Mn3CoNi12 (P4/mmm)

The starting structure is a calculated one from the Alexandria database (agm005897016).

r2SCAN: meta-GGA DFT (VASP), gave the structure
PBEsol: plane-wave DFT (VASP), relaxed for itself
SevenNet-0: machine-learned potential, relaxed for itself
vdW-DF2: plane-wave DFT (VASP), at the r2SCAN geometry

Computing times, on virtual CPUs of a shared AMD EPYC server
Method | k-points | One run
r2SCAN (VASP) | 9×9×2 | not given
PBEsol (VASP) | 9×9×2 | not given
vdW-DF2 (VASP) | 9×9×2 | not given
SevenNet-0 | n/a | under 1 s on 1 CPU
PBEsol+DMFT (w2dynamics) | 10×10×2 | 32 min on 16 CPUs
One run is the wall time to compute the 16-atom cell from scratch, at fixed geometry with those k-points, plus any analysis of its bands, orbitals and charges, which differs between methods. DMFT's k-points and times are for primitive cells, which can have fewer atoms, and one run covers its bands and all the iterations of its loop.

r2SCAN tends to overstate a metal's moments. The formation energy's elemental references include antiferromagnetic fcc Mn. vdW-DF2 is the second nonlocal van der Waals functional, made for molecules. The density of states is a broadened average over interpolated bands, and can be 20% or more from the value at the Fermi level itself. The spins were started parallel, and another order may lie lower.

The crystal is tetragonal (P4/mmm). Its primitive cell in POSCAR format:
Mn3CoNi12
1.0
3.5336 0 0
0 3.5336 0
0 0 14.1717
Mn Co Ni
3 1 12
Direct
0 0 0
0 0 0.2511
0 0 0.7489
0 0 0.5
0.5 0.5 0
0.5 0.5 0.5
0.5 0.5 0.253
0.5 0.5 0.747
0 0.5 0.126
0 0.5 0.874
0.5 0 0.126
0.5 0 0.874
0 0.5 0.3796
0 0.5 0.6204
0.5 0 0.3796
0.5 0 0.6204

Formation energy (eV/atom): r2SCAN gives −0.162, PBEsol gives −0.061, SevenNet-0 gives −0.044
Spin moment per atom (μB): r2SCAN gives 1.30, PBEsol gives 1.13, vdW-DF2 gives 1.11
Volume per atom (Å³): r2SCAN gives 11.06, PBEsol gives 10.71, SevenNet-0 gives 11.16
Bulk modulus (GPa): SevenNet-0 gives 179
Density of states within 0.4 eV of E_F (states/eV per atom): r2SCAN gives 0.70, PBEsol gives 1.16, vdW-DF2 gives 1.18

It has no band gap in r2SCAN, and the states at the Fermi level are mainly Ni d. r2SCAN in the program GPAW has no result, as it didn't converge within the allowed steps. Dynamical mean-field theory (PBEsol+DMFT in w2dynamics; U = 7.3 eV and J = 0.88 eV on Co d; U = 6 eV and J = 0.76 eV on Mn d; U = 8.5 eV and J = 0.93 eV on Ni d) describes the paramagnet at 600 K. Such results depend on U and J. The paramagnet is a metal whose carriers scatter off the localised d electrons of Mn, so no mass enhancement is given. It has unscreened d moments of up to 3.5 μB.

At 0 K, SevenNet-0 finds no imaginary vibration in a supercell of 64 atoms.